Relaxed structures: Mn2Co3Ni3

A uniaxial stress strained Mn2Co3Ni3 along [001]. Positive strain is tensile. The atoms and the rest of the lattice relaxed, so that the only stress is the imposed one.

Mn2Co3Ni3 (P-4m2), -1% uniaxial strain along [001], spin-polarized, relaxed in PBE (VASP):
{"group": "P-4m2", "cell": {"a": 3.577, "c": 6.914}, "sites": [["Co", "1c", 0.5, 0.5, 0.5], ["Co", "2g", 0, 0.5, 0.2544], ["Mn", "1a", 0, 0, 0], ["Mn", "1d", 0, 0, 0.5], ["Ni", "1b", 0.5, 0.5, 0], ["Ni", "2g", 0, 0.5, 0.7495]]}

Mn2Co3Ni3 (P-4m2), +1% uniaxial strain along [001], spin-polarized, relaxed in PBE (VASP):
{"group": "P-4m2", "cell": {"a": 3.552, "c": 7.054}, "sites": [["Co", "1c", 0.5, 0.5, 0.5], ["Co", "2g", 0, 0.5, 0.2544], ["Mn", "1a", 0, 0, 0], ["Mn", "1d", 0, 0, 0.5], ["Ni", "1b", 0.5, 0.5, 0], ["Ni", "2g", 0, 0.5, 0.7495]]}

Mn2Co3Ni3 (P-4m2), +2% uniaxial strain along [001], spin-polarized, relaxed in PBE (VASP):
{"group": "P-4m2", "cell": {"a": 3.542, "c": 7.124}, "sites": [["Co", "1c", 0.5, 0.5, 0.5], ["Co", "2g", 0, 0.5, 0.2542], ["Mn", "1a", 0, 0, 0], ["Mn", "1d", 0, 0, 0.5], ["Ni", "1b", 0.5, 0.5, 0], ["Ni", "2g", 0, 0.5, 0.7496]]}

Mn2Co3Ni3 (P-4m2), +2% uniaxial strain along [001], other dimensions held, spin-polarized, relaxed in PBE (VASP):
{"group": "P-4m2", "cell": {"a": 3.563, "c": 7.124}, "sites": [["Co", "1c", 0.5, 0.5, 0.5], ["Co", "2g", 0, 0.5, 0.254], ["Mn", "1a", 0, 0, 0], ["Mn", "1d", 0, 0, 0.5], ["Ni", "1b", 0.5, 0.5, 0], ["Ni", "2g", 0, 0.5, 0.7496]]}
